Relaxed structures: Al2Te3

In Al2Te3, one Al atom in 12 was replaced by Si or Zn. All runs used one cell of 30 atoms, in which the atoms and the lattice relaxed.

Al2Te3 (I41md), relaxed in HISS:
{"group": "I4_1md", "cell": {"a": 7.715, "c": 11.947}, "sites": [["Al", "8b", 0, 0.2291, 0], ["Te", "4a", 0, 0, 0.6254], ["Te", "8b", 0, 0.2468, 0.2195]]}

Si substituting for Al in Al2Te3 (I41md), 1 in 12, spin-polarized, relaxed in PBEsol (doubtful):
30
Lattice="-7.6683 0 0 0 7.7047 -0.03 3.8342 3.9235 -17.4531" pbc="T T T"
Al -3.834 10.04 -17.377
Te 0 7.932 -16.188
Te -3.834 5.895 -15.067
Te -3.834 9.854 -14.749
Al -2.067 7.857 -14.642
Al 2.067 7.857 -14.642
Te 0 3.754 -13.222
Te -1.977 7.631 -12.019
Te 1.977 7.631 -12.019
Al 0 5.863 -11.726
Al 0 9.397 -11.687
Te -3.834 3.798 -10.294
Te 0 5.801 -9.093
Te 0 9.537 -9.06
Al -1.759 3.822 -8.755
Al 1.759 3.822 -8.755
Te -3.834 7.688 -7.36
Te -5.811 3.846 -6.125
Te -1.857 3.846 -6.125
Al -3.834 2.077 -5.817
Al -3.834 5.616 -5.812
Te 0 7.8 -4.343
Te -3.834 1.983 -3.189
Te -3.834 5.698 -3.172
Al -5.567 7.695 -2.849
Al -2.102 7.695 -2.849
Te 0 4.08 -1.494
Te -5.598 0.092 -0.187
Te -2.07 0.092 -0.187
Si 0 1.819 -0.198

Zn substituting for Al in Al2Te3 (I41md), 1 in 12, relaxed in r2SCAN:
30
Lattice="-7.6031 0 0 0 7.8131 0.0217 3.8016 3.856 -18.0364" pbc="T T T"
Zn -3.802 5.801 -17.968
Te 0 7.723 -16.533
Te -3.802 9.737 -15.401
Te -3.802 5.752 -15.334
Al -2.075 7.73 -15.012
Al 2.075 7.73 -15.012
Te 0 3.914 -13.491
Te -1.942 7.814 -12.361
Te 1.942 7.814 -12.361
Al 0 6.009 -11.979
Al 0 9.617 -11.981
Te -3.802 3.898 -10.562
Te 0 5.884 -9.344
Te 0 9.714 -9.343
Al -1.746 3.891 -9.012
Al 1.746 3.891 -9.012
Te -3.802 7.787 -7.49
Te -5.743 3.878 -6.375
Te -1.86 3.878 -6.375
Al -3.802 2.068 -5.996
Al -3.802 5.686 -5.982
Te 0 7.785 -4.561
Te -3.802 1.958 -3.368
Te -3.802 5.79 -3.355
Al -5.554 7.779 -2.997
Al -2.049 7.779 -2.997
Te 0 3.917 -1.544
Te -5.695 7.812 -0.372
Te -1.908 7.812 -0.372
Al 0 5.947 -0.012

Zn substituting for Al in Al2Te3 (I41md), 1 in 12, relaxed in PBEsol:
30
Lattice="-7.4879 0 0 0 7.7294 0.0219 3.7439 3.8134 -17.7709" pbc="T T T"
Zn -3.744 5.741 -17.699
Te 0 7.629 -16.359
Te -3.744 5.642 -15.082
Te -3.744 9.66 -15.146
Al -2.042 7.637 -14.798
Al 2.042 7.637 -14.798
Te 0 3.885 -13.343
Te -1.947 7.737 -12.154
Te 1.947 7.737 -12.154
Al 0 5.949 -11.795
Al 0 9.527 -11.807
Te -3.744 3.867 -10.477
Te 0 5.864 -9.166
Te 0 9.581 -9.176
Al -1.724 3.855 -8.883
Al 1.724 3.855 -8.883
Te -3.744 7.698 -7.432
Te -5.688 3.835 -6.253
Te -1.8 3.835 -6.253
Al -3.744 2.037 -5.908
Al -3.744 5.629 -5.885
Te 0 7.694 -4.559
Te -3.744 1.967 -3.287
Te -3.744 5.686 -3.263
Al -5.474 7.691 -2.952
Al -2.014 7.691 -2.952
Te 0 3.863 -1.573
Te -5.581 7.737 -0.332
Te -1.907 7.737 -0.332
Al 0 5.871 -0.013

Zn substituting for Al in Al2Te3 (I41md), 1 in 12, relaxed in HSE06:
30
Lattice="-7.5966 0 0 0 7.7967 0.0324 3.7983 3.8236 -18.1275" pbc="T T T"
Zn -3.798 5.803 -18.035
Te 0 7.695 -16.575
Te -3.798 9.691 -15.484
Te -3.798 5.729 -15.402
Al -2.066 7.697 -15.049
Al 2.066 7.697 -15.049
Te 0 3.903 -13.531
Te -1.942 7.792 -12.411
Te 1.942 7.792 -12.411
Al 0 6 -12.03
Al 0 9.581 -12.031
Te -3.798 3.881 -10.59
Te 0 5.86 -9.395
Te 0 9.687 -9.392
Al -1.743 3.873 -9.054
Al 1.743 3.873 -9.054
Te -3.798 7.757 -7.505
Te -5.738 3.856 -6.417
Te -1.858 3.856 -6.417
Al -3.798 2.058 -6.04
Al -3.798 5.651 -6.017
Te 0 7.748 -4.568
Te -3.798 1.929 -3.409
Te -3.798 5.758 -3.383
Al -5.547 7.741 -3.019
Al -2.049 7.741 -3.019
Te 0 3.923 -1.559
Te -5.7 7.785 -0.391
Te -1.896 7.785 -0.391
Al 0 5.915 0.007
